Relaxed structures: IrAs2

In IrAs2, every As atom was replaced by P or Bi. Each began in the structure of IrAs2, and the atoms and the lattice relaxed within its symmetry.

IrP2 (P21/c), relaxed in PBEsol (VASP):
{"group": "P2_1/c", "cell": {"a": 5.739, "b": 5.788, "c": 5.851, "beta": 111.48}, "sites": [["Ir", "4e", 0.2717, 0.0004, 0.2928], ["P", "4e", 0.1578, 0.6199, 0.3724], ["P", "4e", 0.3341, 0.1241, 0.69]]}

IrP2 (P21/c), held on the lattice of IrAs2, relaxed in PBEsol (VASP):
{"group": "P2_1/c", "cell": {"a": 6.066, "b": 6.083, "c": 6.177, "beta": 113.17}, "sites": [["Ir", "4e", 0.2747, 0.0032, 0.2888], ["P", "4e", 0.1568, 0.6168, 0.3672], ["P", "4e", 0.3381, 0.1247, 0.6824]]}
